Relaxed structures: SiC

In SiC, one Si atom in 27 was replaced by Al, Ga or Sb. All runs used one cell of 54 atoms, in which the atoms and the lattice relaxed.

Al substituting for Si in SiC (F-43m), 1 in 27, spin-polarized, relaxed in PBEsol (GPAW):
{"group": "F-43m", "cell": {"a": 13.127}, "sites": [["Al", "4d", 0.25, 0.25, 0.75], ["C", "4a", 0, 0, 0], ["C", "16e", 0.1629, 0.1629, 0.6629], ["C", "16e", 0.1667, 0.1667, 0.3333], ["C", "24f", 0, 0, 0.3332], ["C", "48h", 0, 0.1666, 0.8334], ["Si", "16e", 0.0832, 0.0832, 0.4168], ["Si", "16e", 0.0834, 0.0834, 0.0834], ["Si", "24g", 0.0831, 0.25, 0.25], ["Si", "48h", 0.0835, 0.0835, 0.7494]]}

Ga substituting for Si in SiC (F-43m), 1 in 27, spin-polarized, relaxed in PBEsol (GPAW):
{"group": "F-43m", "cell": {"a": 13.136}, "sites": [["C", "4a", 0, 0, 0], ["C", "16e", 0.1615, 0.1615, 0.6615], ["C", "16e", 0.1667, 0.1667, 0.3333], ["C", "24f", 0, 0, 0.3333], ["C", "48h", 0.0001, 0.1667, 0.8333], ["Ga", "4d", 0.25, 0.25, 0.75], ["Si", "16e", 0.0833, 0.0833, 0.4167], ["Si", "16e", 0.0833, 0.0833, 0.0833], ["Si", "24g", 0.0832, 0.25, 0.25], ["Si", "48h", 0.0831, 0.0831, 0.7496]]}

Sb substituting for Si in SiC (F-43m), 1 in 27, spin-polarized, relaxed in PBEsol (GPAW):
{"group": "F-43m", "cell": {"a": 13.163}, "sites": [["C", "4a", 0, 0, 0], ["C", "16e", 0.1597, 0.1597, 0.6597], ["C", "16e", 0.1667, 0.1667, 0.3333], ["C", "24f", 0, 0, 0.3338], ["C", "48h", 0.0001, 0.1668, 0.8332], ["Sb", "4d", 0.25, 0.25, 0.75], ["Si", "16e", 0.0833, 0.0833, 0.0833], ["Si", "16e", 0.0835, 0.0835, 0.4165], ["Si", "24g", 0.0837, 0.25, 0.25], ["Si", "48h", 0.081, 0.081, 0.7505]]}
